Relaxed structures: WMoSi4

One point defect at a time was put into WMoSi4: Mo vacancy (site 2 of 2); W vacancy (site 1 of 3); W vacancy (site 2 of 3). The perfect cell has 36 atoms. Its lattice was held, and the atoms relaxed.

WMoSi4 (P2), relaxed in PBE:
{"group": "P2", "cell": {"a": 4.611, "b": 6.629, "c": 7.994, "beta": 90.02}, "sites": [["Mo", "1a", 0, 0.5, 0], ["Mo", "2e", 0.25, 0.8332, 0.7505], ["Si", "2e", 0.0032, 0.1666, 0.1676], ["Si", "2e", 0.0038, 0.5009, 0.3313], ["Si", "2e", 0.2491, 0.8328, 0.0861], ["Si", "2e", 0.2497, 0.8333, 0.4125], ["Si", "2e", 0.4958, 0.5004, 0.1681], ["Si", "2e", 0.4966, 0.1661, 0.3316], ["W", "1b", 0, 0.1664, 0.5], ["W", "1c", 0.5, 0.1667, 0], ["W", "1d", 0.5, 0.5005, 0.5]]}

A neutral Mo vacancy (site 2 of 2) in WMoSi4 (P2), 36-atom cell, relaxed in PBE:
{"group": "C2", "cell": {"a": 9.221, "b": 13.258, "c": 9.227, "beta": 119.96}, "sites": [["Mo", "2a", 0, 0.2508, 0], ["Mo", "4c", 0.2494, 0.5816, 0.7509], ["Mo", "4c", 0.2498, 0.084, 0.7536], ["Si", "4c", 0.0785, 0.0829, 0.9128], ["Si", "4c", 0.0806, 0.9101, 0.1594], ["Si", "4c", 0.0811, 0.4171, 0.1698], ["Si", "4c", 0.0812, 0.5906, 0.922], ["Si", "4c", 0.0813, 0.5821, 0.4121], ["Si", "4c", 0.0814, 0.4166, 0.6688], ["Si", "4c", 0.0816, 0.0841, 0.409], ["Si", "4c", 0.083, 0.9179, 0.6675], ["Si", "4c", 0.1561, 0.7473, 0.3241], ["Si", "4c", 0.1568, 0.752, 0.833], ["Si", "4c", 0.1648, 0.2496, 0.3311], ["Si", "4c", 0.1685, 0.2499, 0.8356], ["W", "2b", 0, 0.2493, 0.5], ["W", "2b", 0, 0.7492, 0.5], ["W", "4c", 0.2479, 0.9168, 0.4978], ["W", "4c", 0.2491, 0.418, 0.9969]]}

A neutral W vacancy (site 1 of 3) in WMoSi4 (P2), 36-atom cell, relaxed in PBE:
{"group": "C2", "cell": {"a": 9.221, "b": 13.258, "c": 9.227, "beta": 119.96}, "sites": [["Mo", "4c", 0.0017, 0.8349, 0.2508], ["Mo", "4c", 0.0037, 0.333, 0.2536], ["Mo", "4c", 0.2499, 0.9996, 0.9979], ["Si", "4c", 0.0788, 0.0068, 0.6597], ["Si", "4c", 0.0848, 0.4987, 0.1672], ["Si", "4c", 0.0872, 0.0002, 0.1684], ["Si", "4c", 0.0899, 0.4993, 0.6711], ["Si", "4c", 0.1591, 0.3262, 0.578], ["Si", "4c", 0.1663, 0.167, 0.3355], ["Si", "4c", 0.1664, 0.834, 0.588], ["Si", "4c", 0.1666, 0.6667, 0.8323], ["Si", "4c", 0.1681, 0.169, 0.8251], ["Si", "4c", 0.1692, 0.8348, 0.0872], ["Si", "4c", 0.1726, 0.3328, 0.0904], ["Si", "4c", 0.1759, 0.6645, 0.3328], ["W", "2a", 0, 0.1675, 0], ["W", "2a", 0, 0.6675, 0], ["W", "2b", 0, 0.6659, 0.5], ["W", "4c", 0.2478, 0.9988, 0.4968]]}

A neutral W vacancy (site 2 of 3) in WMoSi4 (P2), 36-atom cell, relaxed in PBE:
{"group": "C2", "cell": {"a": 9.221, "b": 13.258, "c": 9.227, "beta": 119.96}, "sites": [["Mo", "2a", 0, 0.2492, 0], ["Mo", "2a", 0, 0.7492, 0], ["Mo", "4c", 0.2492, 0.5817, 0.2506], ["Mo", "4c", 0.2499, 0.0838, 0.2533], ["Si", "4c", 0.0787, 0.0828, 0.412], ["Si", "4c", 0.0807, 0.9105, 0.6594], ["Si", "4c", 0.0812, 0.5903, 0.4218], ["Si", "4c", 0.0812, 0.4172, 0.6707], ["Si", "4c", 0.0813, 0.4163, 0.168], ["Si", "4c", 0.0813, 0.5822, 0.9131], ["Si", "4c", 0.0816, 0.0845, 0.9099], ["Si", "4c", 0.0826, 0.9178, 0.1667], ["Si", "4c", 0.1558, 0.7473, 0.8244], ["Si", "4c", 0.1565, 0.752, 0.3325], ["Si", "4c", 0.1652, 0.2499, 0.8317], ["Si", "4c", 0.1684, 0.2496, 0.3351], ["W", "2b", 0, 0.2508, 0.5], ["W", "4c", 0.2478, 0.9168, 0.9973], ["W", "4c", 0.249, 0.4179, 0.4968]]}
